Relaxed structures: HfWRuC

One point defect at a time was put into HfWRuC: C interstitial; W interstitial; H interstitial. The perfect cell has 32 atoms. Its lattice was held, and the atoms relaxed.

A neutral C interstitial in HfWRuC (P-6m2), 32-atom cell, relaxed in r2SCAN:
{"group": "P3m1", "cell": {"a": 6.106, "c": 13.66}, "sites": [["C", "1c", "2/3", "1/3", 0.2344], ["C", "1c", "2/3", "1/3", 0.4478], ["C", "1c", "2/3", "1/3", 0.7581], ["C", "3d", 0.1657, 0.3313, 0.2384], ["C", "3d", 0.1681, 0.3362, 0.7606], ["Hf", "1a", 0, 0, 0.3406], ["Hf", "1a", 0, 0, 0.6669], ["Hf", "3d", 0.003, 0.5015, 0.6576], ["Hf", "3d", 0.5001, 0.0001, 0.3374], ["Ru", "1a", 0, 0, 0.9987], ["Ru", "1b", "1/3", "2/3", 0.4978], ["Ru", "3d", 0.0016, 0.5008, 0.9992], ["Ru", "3d", 0.3168, 0.1584, 0.5016], ["W", "1b", "1/3", "2/3", 0.1533], ["W", "1b", "1/3", "2/3", 0.8458], ["W", "3d", 0.332, 0.166, 0.1519], ["W", "3d", 0.3362, 0.1681, 0.8462]]}

A neutral C interstitial in HfWRuC (P-6m2), 32-atom cell, relaxed in PBEsol:
{"group": "P3m1", "cell": {"a": 6.066, "c": 13.616}, "sites": [["C", "1a", 0, 0, 0.2357], ["C", "1a", 0, 0, 0.4508], ["C", "1a", 0, 0, 0.7574], ["C", "3d", 0.0013, 0.5006, 0.2385], ["C", "3d", 0.5016, 0.0032, 0.7603], ["Hf", "1b", "1/3", "2/3", 0.3385], ["Hf", "1b", "1/3", "2/3", 0.6676], ["Hf", "3d", 0.3328, 0.1664, 0.338], ["Hf", "3d", 0.336, 0.168, 0.6573], ["Ru", "1b", "1/3", "2/3", 0.9987], ["Ru", "1c", "2/3", "1/3", 0.4984], ["Ru", "3d", 0.1784, 0.3567, 0.5009], ["Ru", "3d", 0.3347, 0.1674, 0.9991], ["W", "1c", "2/3", "1/3", 0.1536], ["W", "1c", "2/3", "1/3", 0.8454], ["W", "3d", 0.1651, 0.3303, 0.8459], ["W", "3d", 0.167, 0.334, 0.152]]}

A neutral W interstitial in HfWRuC (P-6m2), 32-atom cell, relaxed in r2SCAN:
{"group": "Amm2", "cell": {"a": 13.66, "b": 6.106, "c": 10.576}, "sites": [["C", "4c", 0.2524, 0, 0.9717], ["C", "4c", 0.2527, 0, 0.4661], ["C", "8f", 0.253, 0.248, 0.721], ["Hf", "4c", 0.1508, 0, 0.1374], ["Hf", "4c", 0.153, 0, 0.6373], ["Hf", "8f", 0.1517, 0.2498, 0.8864], ["Ru", "2a", 0, 0, 0.3048], ["Ru", "2a", 0, 0, 0.8021], ["Ru", "4d", 0, 0.2474, 0.5535], ["Ru", "4e", 0.5, 0.1934, 0.4303], ["Ru", "4e", 0.5, 0.2022, 0.7125], ["W", "2b", 0.5, 0, 0.0677], ["W", "4c", 0.3426, 0, 0.8062], ["W", "4c", 0.3434, 0, 0.2962], ["W", "8f", 0.3359, 0.2473, 0.5518]]}

A neutral W interstitial in HfWRuC (P-6m2), 32-atom cell, relaxed in PBEsol:
{"group": "Amm2", "cell": {"a": 13.616, "b": 6.066, "c": 10.507}, "sites": [["C", "4c", 0.2474, 0, 0.9886], ["C", "4c", 0.2478, 0, 0.4827], ["C", "8f", 0.247, 0.248, 0.733], ["Hf", "4c", 0.3465, 0, 0.8171], ["Hf", "4c", 0.3487, 0, 0.3169], ["Hf", "8f", 0.3481, 0.2497, 0.5679], ["Ru", "2b", 0.5, 0, 0.15], ["Ru", "2b", 0.5, 0, 0.6527], ["Ru", "4d", 0, 0.1923, 0.0256], ["Ru", "4d", 0, 0.2015, 0.744], ["Ru", "4e", 0.5, 0.2472, 0.9009], ["W", "2a", 0, 0, 0.3885], ["W", "4c", 0.1569, 0, 0.1579], ["W", "4c", 0.1576, 0, 0.6476], ["W", "8f", 0.1645, 0.247, 0.9023]]}

A neutral H interstitial in HfWRuC (P-6m2), 32-atom cell, relaxed in r2SCAN:
{"group": "P-6m2", "cell": {"a": 6.106, "c": 13.66}, "sites": [["C", "2i", "2/3", "1/3", 0.2407], ["C", "6n", 0.1665, 0.3329, 0.2408], ["H", "1b", 0, 0, 0.5], ["Hf", "2g", 0, 0, 0.3414], ["Hf", "6n", 0.0007, 0.5003, 0.3424], ["Ru", "1a", 0, 0, 0], ["Ru", "1d", "1/3", "2/3", 0.5], ["Ru", "3j", 0.0008, 0.5004, 0], ["Ru", "3k", 0.3551, 0.1776, 0.5], ["W", "2h", "1/3", "2/3", 0.1547], ["W", "6n", 0.3337, 0.1669, 0.1543]]}

A neutral H interstitial in HfWRuC (P-6m2), 32-atom cell, relaxed in PBEsol:
{"group": "P-6m2", "cell": {"a": 6.066, "c": 13.616}, "sites": [["C", "2i", "2/3", "1/3", 0.2409], ["C", "6n", 0.1664, 0.3329, 0.241], ["H", "1b", 0, 0, 0.5], ["Hf", "2g", 0, 0, 0.3414], ["Hf", "6n", 0.0008, 0.5004, 0.342], ["Ru", "1a", 0, 0, 0], ["Ru", "1d", "1/3", "2/3", 0.5], ["Ru", "3j", 0.0007, 0.5003, 0], ["Ru", "3k", 0.3569, 0.1784, 0.5], ["W", "2h", "1/3", "2/3", 0.1547], ["W", "6n", 0.3336, 0.1668, 0.1544]]}
